Relaxed structures: ZrTiH2

Biaxial strain was applied to ZrTiH2 in the (001) plane. Positive strain is tensile. Indices refer to the conventional cell of the ordered crystal (Pm). On the tetragonal axes of the simpler crystal in which Ti and Zr aren't told apart, (001) is of the type {101}. The atoms and the rest of the lattice relaxed, so that the only stress is the imposed one.

ZrTiH2 (Pm), -1.5% biaxial strain in the (001) plane, relaxed in PBE (VASP):
{"group": "Pm", "cell": {"a": 5.636, "b": 3.077, "c": 7.924, "beta": 95.23}, "sites": [["H", "1a", 0.1634, 0, 0.8994], ["H", "1a", 0.1824, 0, 0.4153], ["H", "1a", 0.4976, 0, 0.7531], ["H", "1a", 0.5058, 0, 0.2739], ["H", "1a", 0.819, 0, 0.5941], ["H", "1a", 0.8316, 0, 0.064], ["Ti", "1a", 0.4975, 0, 0.5136], ["Ti", "1a", 0.8277, 0, 0.8292], ["Ti", "1b", 0.332, 0.5, 0.826], ["Zr", "1a", 0.1732, 0, 0.1581], ["Zr", "1b", 0.0016, 0.5, 0.5058], ["Zr", "1b", 0.6683, 0.5, 0.1676]]}

ZrTiH2 (Pm), -0.75% biaxial strain in the (001) plane, relaxed in PBE (VASP):
{"group": "Pm", "cell": {"a": 5.679, "b": 3.101, "c": 7.87, "beta": 95.17}, "sites": [["H", "1a", 0.163, 0, 0.8978], ["H", "1a", 0.1827, 0, 0.4175], ["H", "1a", 0.4982, 0, 0.7548], ["H", "1a", 0.5051, 0, 0.2718], ["H", "1a", 0.8189, 0, 0.5919], ["H", "1a", 0.8319, 0, 0.0658], ["Ti", "1a", 0.4977, 0, 0.5136], ["Ti", "1a", 0.8278, 0, 0.829], ["Ti", "1b", 0.3324, 0.5, 0.8264], ["Zr", "1a", 0.1727, 0, 0.1583], ["Zr", "1b", 0.0017, 0.5, 0.5057], ["Zr", "1b", 0.6679, 0.5, 0.1674]]}

ZrTiH2 (Pm), +0.75% biaxial strain in the (001) plane, relaxed in PBE (VASP):
{"group": "Pm", "cell": {"a": 5.765, "b": 3.148, "c": 7.772, "beta": 95.13}, "sites": [["H", "1a", 0.1623, 0, 0.8948], ["H", "1a", 0.1831, 0, 0.4217], ["H", "1a", 0.4992, 0, 0.7577], ["H", "1a", 0.5039, 0, 0.2677], ["H", "1a", 0.819, 0, 0.588], ["H", "1a", 0.8322, 0, 0.0696], ["Ti", "1a", 0.4983, 0, 0.5134], ["Ti", "1a", 0.8279, 0, 0.8288], ["Ti", "1b", 0.3333, 0.5, 0.8271], ["Zr", "1a", 0.1716, 0, 0.1587], ["Zr", "1b", 0.0018, 0.5, 0.5056], ["Zr", "1b", 0.6674, 0.5, 0.167]]}

ZrTiH2 (Pm), +1.5% biaxial strain in the (001) plane, relaxed in PBE (VASP):
{"group": "Pm", "cell": {"a": 5.808, "b": 3.171, "c": 7.727, "beta": 95.12}, "sites": [["H", "1a", 0.162, 0, 0.8933], ["H", "1a", 0.1832, 0, 0.4237], ["H", "1a", 0.4996, 0, 0.759], ["H", "1a", 0.5035, 0, 0.2657], ["H", "1a", 0.819, 0, 0.5862], ["H", "1a", 0.8324, 0, 0.0714], ["Ti", "1a", 0.4986, 0, 0.5132], ["Ti", "1a", 0.8278, 0, 0.8287], ["Ti", "1b", 0.3338, 0.5, 0.8276], ["Zr", "1a", 0.1712, 0, 0.1588], ["Zr", "1b", 0.0019, 0.5, 0.5055], ["Zr", "1b", 0.6671, 0.5, 0.1668]]}

ZrTiH2 (Pm), +1.5% biaxial strain in the (001) plane, other dimensions held, relaxed in PBE (VASP):
{"group": "Pm", "cell": {"a": 5.808, "b": 3.171, "c": 7.82, "beta": 95.21}, "sites": [["H", "1a", 0.1625, 0, 0.8953], ["H", "1a", 0.1828, 0, 0.4221], ["H", "1a", 0.4991, 0, 0.7574], ["H", "1a", 0.5039, 0, 0.2669], ["H", "1a", 0.8195, 0, 0.5879], ["H", "1a", 0.832, 0, 0.0698], ["Ti", "1a", 0.4985, 0, 0.5132], ["Ti", "1a", 0.8279, 0, 0.8287], ["Ti", "1b", 0.3334, 0.5, 0.8273], ["Zr", "1a", 0.1713, 0, 0.1589], ["Zr", "1b", 0.002, 0.5, 0.5057], ["Zr", "1b", 0.6672, 0.5, 0.1668]]}
